Monoclinic Cd3Sn2PbAs3Sb3 from first principles

This crystal was modelled from CdSnAsSb (R3m) by replacing 33.3% of the Sn by Pb in an ordered pattern.

r2SCAN: meta-GGA DFT (our DFT code), gave the structure
HSE06: hybrid DFT (our DFT code), relaxed for itself
PBEsol: plane-wave DFT (our DFT code), relaxed for itself
PET-OMat-S: machine-learned potential, relaxed for itself

Computing times, on virtual CPUs of a shared AMD EPYC server
Method | k-points | One run
r2SCAN (our DFT code) | 4×5×5 | 2.7 min on 2 CPUs
PBEsol (our DFT code) | 4×5×5 | 2.9 min on 1 CPU
r2SCAN+rVV10+SOC (our DFT code) | 4×5×5 | 10 min on 8 CPUs
HSE06 (our DFT code) | 4×5×5 | 3.1 min on 16 CPUs
sX-LDA (VASP) | 4×6×6 | not given
PET-OMat-S | n/a | under 1 s on 1 CPU
One run is the wall time to compute the 12-atom cell from scratch, at fixed geometry with those k-points, plus any analysis of its bands, orbitals and charges, which differs between methods. sX-LDA (VASP) takes its exact exchange from every second k-point along each axis.

HSE06 tends to make a metal's bands too wide and its moments too large, so a GGA is often nearer to measurement. The density of states is a broadened average over interpolated bands, and can be 20% or more from the value at the Fermi level itself.

data_Cd3Sn2PbAs3Sb3
_symmetry_space_group_name_H-M 'Cm'
_symmetry_Int_Tables_number 8
_cell_length_a 7.782
_cell_length_b 13.49
_cell_length_c 7.787
_cell_angle_alpha 90
_cell_angle_beta 109.54
_cell_angle_gamma 90
loop_
_atom_site_label
_atom_site_fract_x
_atom_site_fract_y
_atom_site_fract_z
As1 0.983 0 0.9501
As2 0.4781 0.1663 0.9327
Cd1 0.3334 0.3321 0.0001
Cd2 0.3344 0 0.9996
Pb1 0.8617 0 0.586
Sn1 0.3603 0.1665 0.5812
Sb1 0.472 0.3296 0.4075
Sb2 0.4616 0 0.4068

Property | r2SCAN | HSE06 | PBEsol | PET-OMat-S
Formation energy (eV/atom) | −0.094 | −0.090 | 0.017 | −0.023
Volume per atom (Å³) | 32.10 | 32.11 | 31.33 | 33.33
Bulk modulus (GPa) | 43 | n/a | 44 | 35
Density of states within 0.4 eV of E_F (states/eV per atom) | 0.12 | 0.06 | 0.15 | n/a
Shear modulus (GPa) | 18 | n/a | 16 | 13
Debye temperature from elasticity (K) | 182 | n/a | 170 | 159

It has no band gap in r2SCAN, and the states at the Fermi level are mainly As p and Sb p. It has none in HSE06 or sX-LDA either.

At 0 K, PBEsol finds no imaginary vibration at the zone centre.